Tl2AsGeH (P21/m)

Tl2AsGeH was built from Rb2SbSnH (P21/m) by replacing Sb by As, then replacing Sn by Ge, then replacing Rb by Tl.

How was it computed?
r2SCAN+rVV10: meta-GGA DFT (VASP), gave the structure
rev-vdW-DF2: plane-wave DFT (VASP), relaxed for itself

Computing times, on virtual CPUs of a shared Intel Xeon server
Method | k-points | One run
r2SCAN+rVV10 (VASP) | 5×9×3 | 2.8 min on 12 CPUs
rev-vdW-DF2 (VASP) | 5×9×3 | 1.9 min on 8 CPUs
SCAN (VASP) | 5×9×3 | 9.7 min on 4 CPUs
mBEEF (VASP) | 5×9×3 | 5.8 min on 4 CPUs
sX-LDA (VASP) | 3×5×2 | 27 min on 16 CPUs
HSE06 (VASP) | 3×5×2 | 17 min on 16 CPUs
One run is the wall time to compute the 10-atom cell from scratch, at fixed geometry with those k-points, plus any analysis of its bands, orbitals and charges, which differs between methods.

A machine-learned potential finds that this structure, once disturbed, distorts and gains at least 9 meV per atom. The density of states is a broadened average over interpolated bands, and can be 20% or more from the value at the Fermi level itself.

Where are the atoms?
Monoclinic, P21/m (No. 11), with a = 5.920 Å, b = 3.721 Å, c = 10.618 Å, β = 94.5°
H 2e (0.453, 3/4, 0.1863)
Tl 2e (0.222, 3/4, 0.4395), 2e (0.263, 1/4, 0.0242)
Ge 2e (0.341, 1/4, 0.7047)
As 2e (0.896, 1/4, 0.2268)

What does the calculation predict?
Method | Formation energy (eV/atom) | Volume per atom (Å³) | Density of states at E_F (states/eV per atom)
r2SCAN+rVV10 | 0.103 | 23.32 | 0.18
rev-vdW-DF2 | 0.113 | 23.79 | 0.21

It has no band gap in r2SCAN+rVV10.

What is known of its stability?
In r2SCAN+rVV10 it is unstable against its elements.